Relaxed structures: RbMgAuTe2

One point defect at a time was put into RbMgAuTe2: Mg vacancy; Rb vacancy; Rb-on-Au antisite. The perfect cell has 30 atoms. Its lattice was held, and the atoms relaxed.

RbMgAuTe2 (C2/m), relaxed in r2SCAN (VASP):
{"group": "C2/m", "cell": {"a": 6.821, "b": 15.282, "c": 6.64, "beta": 90.0}, "sites": [["Au", "4f", 0.25, 0.25, 0.5], ["Mg", "4g", 0, 0.2499, 0], ["Rb", "4i", 0.2499, 0, 0.2784], ["Te", "8j", 0.2499, 0.3651, 0.2135]]}

RbMgAuTe2 (C2/m), relaxed in PBEsol (VASP):
{"group": "C2/m", "cell": {"a": 6.715, "b": 15.143, "c": 6.471, "beta": 90.0}, "sites": [["Au", "4f", 0.25, 0.25, 0.5], ["Mg", "4g", 0, 0.2499, 0], ["Rb", "4i", 0.2498, 0, 0.2782], ["Te", "8j", 0.2498, 0.3691, 0.2152]]}

A neutral Mg vacancy in RbMgAuTe2 (C2/m), 30-atom cell, relaxed in r2SCAN (VASP):
{"group": "C2", "cell": {"a": 14.929, "b": 15.282, "c": 9.519, "beta": 107.04}, "sites": [["Au", "4c", 0.0857, 0.5844, 0.6711], ["Au", "4c", 0.1036, 0.0842, 0.7546], ["Au", "4c", 0.2384, 0.5725, 0.9774], ["Mg", "2a", 0, 0.5749, 0], ["Mg", "4c", 0.1685, 0.5872, 0.3437], ["Mg", "4c", 0.1704, 0.0825, 0.2974], ["Rb", "4c", 0.01, 0.845, 0.7496], ["Rb", "4c", 0.1605, 0.3285, 0.6027], ["Rb", "4c", 0.1832, 0.3468, 0.089], ["Te", "4c", 0.0064, 0.186, 0.1524], ["Te", "4c", 0.0174, 0.4664, 0.2523], ["Te", "4c", 0.153, 0.6902, 0.091], ["Te", "4c", 0.1607, 0.9951, 0.5612], ["Te", "4c", 0.1708, 0.9479, 0.1076], ["Te", "4c", 0.1812, 0.7042, 0.582]]}

A neutral Mg vacancy in RbMgAuTe2 (C2/m), 30-atom cell, relaxed in PBEsol (VASP):
{"group": "C2", "cell": {"a": 14.58, "b": 15.143, "c": 9.325, "beta": 106.52}, "sites": [["Au", "4c", 0.0733, 0.5852, 0.6451], ["Au", "4c", 0.1248, 0.0561, 0.8118], ["Au", "4c", 0.2086, 0.5775, 0.9375], ["Mg", "2a", 0, 0.5812, 0], ["Mg", "4c", 0.1571, 0.085, 0.3005], ["Mg", "4c", 0.1774, 0.5861, 0.3366], ["Rb", "4c", 0.007, 0.8367, 0.7429], ["Rb", "4c", 0.1679, 0.349, 0.6003], ["Rb", "4c", 0.1842, 0.343, 0.0925], ["Te", "4c", 0.0083, 0.1839, 0.8527], ["Te", "4c", 0.0193, 0.4656, 0.2502], ["Te", "4c", 0.1536, 0.7014, 0.0916], ["Te", "4c", 0.1552, 0.9876, 0.5645], ["Te", "4c", 0.1669, 0.9572, 0.0899], ["Te", "4c", 0.1851, 0.7035, 0.5795]]}

A neutral Rb vacancy in RbMgAuTe2 (C2/m), 30-atom cell, relaxed in r2SCAN (VASP):
29
Lattice="6.8207 0 -6.6398 -3.4104 -7.641 -6.6398 -3.4104 7.641 -6.6398" pbc="T T T"
Au -2.966 -0.031 -16.637
Au -0.016 0.008 -16.598
Te -0.064 1.775 -14.67
Mg -5.097 -0.067 -13.302
Mg 1.713 0.06 -13.258
Mg -1.714 -0.024 -13.197
Te 0.056 -5.897 -11.86
Te 0.056 -1.744 -11.86
Te -3.461 1.757 -11.856
Te 3.43 1.792 -11.853
Te 3.43 5.849 -11.853
Rb 3.386 -3.82 -11.441
Rb 0.033 3.82 -11.4
Au 0.444 0.031 -9.997
Au 3.395 -0.008 -9.958
Au -3.89 0.049 -9.934
Rb -0.269 -3.82 -8.662
Rb 3.617 3.82 -8.556
Rb -3.358 3.82 -8.457
Te -3.413 -5.962 -8.052
Te -3.413 -1.679 -8.052
Te 0.077 1.757 -8.081
Te 0.077 5.884 -8.081
Te 3.346 -1.775 -8.031
Mg -1.687 0.067 -6.663
Mg 5.123 -0.06 -6.619
Mg 1.696 0.024 -6.557
Te -0.05 -1.757 -5.216
Au -0.48 -0.049 -3.294

A neutral Rb vacancy in RbMgAuTe2 (C2/m), 30-atom cell, relaxed in PBEsol (VASP):
29
Lattice="6.7147 0 -6.471 -3.3574 -7.5716 -6.471 -3.3574 7.5716 -6.471" pbc="T T T"
Au -2.898 -0.038 -16.222
Au -0.063 0.01 -16.18
Te -0.065 1.826 -14.311
Mg -5.005 -0.064 -12.946
Mg -1.679 -0.015 -12.853
Mg 1.7 0.059 -12.936
Te 0.062 -5.789 -11.557
Te 0.062 -1.782 -11.557
Te -3.393 1.804 -11.53
Te 3.384 1.841 -11.539
Te 3.384 5.73 -11.539
Rb 3.342 -3.786 -11.174
Rb 0.049 3.786 -11.098
Au 0.459 0.038 -9.751
Au -3.951 0.047 -9.689
Au 3.295 -0.01 -9.709
Rb -0.22 -3.786 -8.416
Rb -3.305 3.786 -8.253
Rb 3.58 3.786 -8.317
Te -3.327 -5.866 -7.878
Te -3.327 -1.706 -7.878
Te 0.083 1.795 -7.877
Te 0.083 5.777 -7.877
Te 3.293 -1.826 -7.84
Mg 5.057 -0.059 -6.465
Mg -1.648 0.064 -6.475
Mg 1.679 0.015 -6.382
Te -0.036 -1.804 -5.059
Au -0.594 -0.047 -3.218

A neutral Rb-on-Au antisite in RbMgAuTe2 (C2/m), 30-atom cell, relaxed in r2SCAN (VASP):
{"group": "P-1", "cell": {"a": 9.519, "b": 10.682, "c": 10.682, "alpha": 91.34, "beta": 101.82, "gamma": 101.82}, "sites": [["Au", "1h", 0.5, 0.5, 0.5], ["Au", "2i", 0.1459, 0.8259, 0.8219], ["Au", "2i", 0.1499, 0.3289, 0.3291], ["Mg", "2i", 0.1419, 0.1165, 0.0992], ["Mg", "2i", 0.1744, 0.5707, 0.5794], ["Mg", "2i", 0.4655, 0.2856, 0.2611], ["Rb", "1d", 0.5, 0, 0], ["Rb", "2i", 0.0963, 0.1537, 0.6771], ["Rb", "2i", 0.2536, 0.557, 0.9968], ["Rb", "2i", 0.4234, 0.8194, 0.3453], ["Te", "2i", 0.0653, 0.5452, 0.3099], ["Te", "2i", 0.1216, 0.8482, 0.0595], ["Te", "2i", 0.2476, 0.121, 0.3714], ["Te", "2i", 0.292, 0.8377, 0.6395], ["Te", "2i", 0.3578, 0.2631, 0.9999], ["Te", "2i", 0.3968, 0.4511, 0.7029]]}

A neutral Rb-on-Au antisite in RbMgAuTe2 (C2/m), 30-atom cell, relaxed in PBEsol (VASP):
{"group": "P-1", "cell": {"a": 9.325, "b": 10.511, "c": 10.511, "alpha": 92.17, "beta": 101.37, "gamma": 101.37}, "sites": [["Au", "1h", 0.5, 0.5, 0.5], ["Au", "2i", 0.1239, 0.814, 0.8128], ["Au", "2i", 0.1678, 0.3326, 0.3344], ["Mg", "2i", 0.1406, 0.1199, 0.1032], ["Mg", "2i", 0.1755, 0.5701, 0.5787], ["Mg", "2i", 0.462, 0.2912, 0.265], ["Rb", "1d", 0.5, 0, 0], ["Rb", "2i", 0.097, 0.149, 0.6821], ["Rb", "2i", 0.2545, 0.5603, 0.9942], ["Rb", "2i", 0.4209, 0.8217, 0.3436], ["Te", "2i", 0.0673, 0.545, 0.305], ["Te", "2i", 0.1262, 0.8489, 0.061], ["Te", "2i", 0.2493, 0.1139, 0.3796], ["Te", "2i", 0.2946, 0.8394, 0.6415], ["Te", "2i", 0.3577, 0.2666, 0.9986], ["Te", "2i", 0.3948, 0.442, 0.7052]]}
